Computed properties of SrPb2B3P3O15 (C2)

SrPb2B3P3O15 was built from BaBPO5 (P3221) by replacing Ba by Pb, then replacing 33.3% of the Pb by Sr in an ordered pattern.

How was it computed?
VASP relaxed the cell in HSE06, with PBE PAW potentials (B, O, P, Sr_sv, Pb_d), a 520 eV cutoff, Gaussian smearing of 0.02 eV, 25% exact exchange screened at 0.2 1/Å, and energies, forces and stresses corrected to twice the k-points along each axis by r2SCAN's change. A copy was also relaxed with r2SCAN (VASP).

Computing times, on virtual CPUs of a shared Intel Xeon server
Method | k-points | One run
HSE06 (VASP) | 3×3×3 | 21 min on 16 CPUs
r2SCAN (VASP) | 4×4×3 | 3.4 min on 4 CPUs
revTPSS (VASP) | 4×4×3 | 6.9 min on 2 CPUs
TM (VASP) | 4×4×3 | 6.8 min on 2 CPUs
RS-DDH (VASP) | 2×2×2 | 5 min on 8 CPUs
One run is the wall time to compute the 24-atom cell from scratch, at fixed geometry with those k-points, plus any analysis of its bands, orbitals and charges, which differs between methods. One run of RS-DDH (VASP) leaves out the run for its permittivity. Semilocal runs correct the energies, forces and stresses of HSE06 (VASP) for a coarse k-mesh, and a single run's time leaves them out.

Spin-orbit coupling is left out of the properties listed below, though the crystal holds Pb. The formation energy's elemental references include orthorhombic P. The HSE06 k-mesh is coarse, which can put its gap about 0.05 eV off.

Where are the atoms?
data_SrPb2B3P3O15
_symmetry_space_group_name_H-M 'C2'
_symmetry_Int_Tables_number 5
_cell_length_a 11.987
_cell_length_b 6.92
_cell_length_c 6.871
_cell_angle_alpha 90
_cell_angle_beta 90.03
_cell_angle_gamma 90
loop_
_atom_site_label
_atom_site_fract_x
_atom_site_fract_y
_atom_site_fract_z
B1 0 0.9013 0
B2 0.0488 0.0494 0.6675
O1 0 0.9574 0.5
O2 0.0219 0.0211 0.1663
O3 0.3344 0.4803 0.2928
O4 0.407 0.2593 0.0394
O5 0.0723 0.2597 0.6292
O6 0.2078 0.3466 0.0271
O7 0.2792 0.14 0.3098
O8 0.0685 0.5127 0.3569
P1 0 0.4004 0.5
P2 0.2998 0.2997 0.1665
Sr1 0 0.3931 0
Pb1 0.3065 0.305 0.665

What is known of its stability?
At 0 K, the machine-learned potential MACE-MPA-0 finds it unstable, with imaginary vibration at the zone centre (down to 46i cm⁻¹).

What does the calculation predict?
Band gap (eV): HSE06 gives 6.39, r2SCAN gives 5.35
Formation energy (eV/atom): HSE06 gives −2.449, r2SCAN gives −2.538
Volume per atom (Å³): HSE06 gives 11.87, r2SCAN gives 11.80

In HSE06 the gap is indirect.